Computed properties of LiScTa (P63/mmc)

The starting structure is that of Ti2Ga (P6_3/mmc), with Ti replaced by equal parts of Sc and Ta and Ga replaced by Li in one ordered arrangement.

The DFT code relaxed the cell in PBE, with the DFT code's soft PAW datasets, plane waves to 420 eV, Gaussian smearing of 0.1 eV. A copy was also relaxed with the machine-learned potential PET-OMat-S and r2SCAN.

Computing times, on virtual CPUs of a shared Intel Xeon (Granite Rapids) server
Method | k-points | One run
PBE | 10×10×8 | 31 s on 1 CPU
r2SCAN | 10×10×8 | 87 s on 1 CPU
PET-OMat-S | n/a | under 1 s on 1 CPU
One run is the wall time to compute the 6-atom cell from scratch, at fixed geometry with those k-points, plus any analysis of its bands, orbitals and charges, which differs between methods.

A machine-learned potential finds that this structure, once disturbed, distorts and gains at least 30 meV per atom. The density of states is a broadened average over interpolated bands, and can be 20% or more from the value at the Fermi level itself.

Formation energy (eV/atom): PBE gives 0.373, PET-OMat-S gives 0.374, r2SCAN gives 0.419
Volume per atom (Å³): PBE gives 18.67, PET-OMat-S gives 18.54, r2SCAN gives 18.63
Bulk modulus (GPa): PET-OMat-S gives 68
Density of states at E_F (states/eV per atom): PBE gives 1.36, r2SCAN gives 1.24

It has no band gap in PBE, and the states at the Fermi level are mainly Ta d and Sc d.

At 0 K, PET-OMat-S finds it unstable, with imaginary vibration in a supercell of 48 atoms (down to 75i cm⁻¹). In PBE it is unstable against its elements.

The crystal is hexagonal (P63/mmc). Its primitive cell in fractional coordinates:
a, b, c = 4.92, 4.92, 5.343 Å; α, β, γ = 90°, 90°, 120°
Li 0.6667 0.3333 0.75
Li 0.3333 0.6667 0.25
Sc 0.6667 0.3333 0.25
Sc 0.3333 0.6667 0.75
Ta 0 0 0
Ta 0 0 0.5